Crystal record: NaCuGa2Te4 (I-42m)

This crystal was built from AgCuGa2Te4 (I-42m) by replacing Ag by Na.

The geometry is from r2SCAN (our DFT code, 500 eV cutoff) under symmetry constraints. Single-point runs followed with the hybrid HSE06 (our DFT code) and the hybrid r2SCAN0+SOC (our DFT code). Values from PBEsol (our DFT code) follow a separate relaxation.

Computing times, on virtual CPUs of a shared AMD EPYC server
Method | k-points | One run
r2SCAN (our DFT code) | 8×8×8 | 5.5 min on 2 CPUs
r2SCAN (GPAW) | 8×8×8 | not given
PBEsol (our DFT code) | 8×8×8 | 3.3 min on 1 CPU
TASK (GPAW) | 8×8×8 | not given
r2SCAN0+SOC (our DFT code) | 5×5×5 | 12 min on 16 CPUs
HSE06 (our DFT code) | 5×5×5 | 2.6 min on 6 CPUs
One run is the wall time to compute the 8-atom cell from scratch, at fixed geometry with those k-points, plus any analysis of its bands, orbitals and charges, which differs between methods.

r2SCAN0 is a global hybrid on r2SCAN. r2SCAN0 typically makes a semiconductor's gap 0.7 eV too wide.

Tetragonal, I-42m (No. 121), with a = 6.145 Å, c = 12.916 Å
Cu 2b (0, 0, 1/2)
Ga 4d (0, 1/2, 1/4)
Na 2a (0, 0, 0)
Te 8i (0.272, 0.272, 0.1302)

Na has 4 Te at 2.90 Å; Ga has 4 Te at 2.67 Å; Cu has 4 Te at 2.60 Å.

At 0 K, the machine-learned potential PET-OMat-S finds no imaginary vibration in a supercell of 64 atoms.

Band gap (eV): r2SCAN gives 0.22, HSE06 gives 0.71, PBEsol gives 0.00, r2SCAN0+SOC gives 1.23
Formation energy (eV/atom): r2SCAN gives −0.450, PBEsol gives −0.304
Volume per atom (Å³): r2SCAN gives 30.48, PBEsol gives 29.95

The r2SCAN gap is so narrow that the bands may be crossed or inverted.